MgPt2In (Pmm2)

The starting structure is a calculated one from the Alexandria database (agm003180174).

How was it computed?
r2SCAN: meta-GGA DFT (our DFT code), gave the structure
HSE06: hybrid DFT (our DFT code), relaxed for itself
PBEsol: plane-wave DFT (our DFT code), relaxed for itself
PET-OMat-S: machine-learned potential, relaxed for itself

Computing times, on virtual CPUs of a shared AMD EPYC server
Method | k-points | One run
r2SCAN (our DFT code) | 12×8×8 | 77 s on 1 CPU
r2SCAN (VASP) | 12×8×8 | not given
PBEsol (our DFT code) | 12×8×8 | 54 s on 1 CPU
SCAN (VASP) | 12×8×8 | not given
HISS (our DFT code) | 10×7×7 | 41 s on 4 CPUs
HSE06 (our DFT code) | 10×7×7 | 42 s on 4 CPUs
PET-OMat-S | n/a | under 1 s on 1 CPU
One run is the wall time to compute the 4-atom cell from scratch, at fixed geometry with those k-points, plus any analysis of its bands, orbitals and charges, which differs between methods.

The Fermi velocity is from interpolated bands, which at times puts it 10 to 20% too low. HSE06 tends to make a metal's bands too wide and its moments too large, so a GGA is often nearer to measurement. The density of states is a broadened average over interpolated bands, and can be 20% or more from the value at the Fermi level itself.

Where are the atoms?
The crystal is orthorhombic, Pmm2 (No. 25), with a = 2.966 Å, b = 4.713 Å, c = 4.774 Å. Its sites are Mg 1a (0, 0, 0.999); In 1b (0, 1/2, 0.555); Pt 1c (1/2, 0, 0.488), 1d (1/2, 1/2, 0.055).

What is known of its stability?
At 0 K, r2SCAN finds no imaginary vibration at the zone centre, though PET-OMat-S finds a vibration that is very soft or unstable.

What does the calculation predict?
Formation energy (eV/atom): r2SCAN gives −0.713, HSE06 gives −0.803, PBEsol gives −0.631, PET-OMat-S gives −0.641
Volume per atom (Å³): r2SCAN gives 16.69, HSE06 gives 16.68, PBEsol gives 16.47, PET-OMat-S gives 17.17
Bulk modulus (GPa): HSE06 gives 147, PBEsol gives 153, PET-OMat-S gives 133
Density of states at E_F (states/eV per atom): r2SCAN gives 0.25, HSE06 gives 0.23, PBEsol gives 0.27
Shear modulus (GPa): PBEsol gives 36, PET-OMat-S gives 29
Debye temperature from elasticity (K): PBEsol gives 218, PET-OMat-S gives 196
Highest phonon at Γ (cm⁻¹): r2SCAN gives 248, HSE06 gives 244, PBEsol gives 256, PET-OMat-S gives 234
Mean Fermi velocity (10⁵ m/s): r2SCAN gives 11.0, HSE06 gives 12.4, PBEsol gives 10.3

It has no band gap in r2SCAN. It has none in HISS or HSE06 either.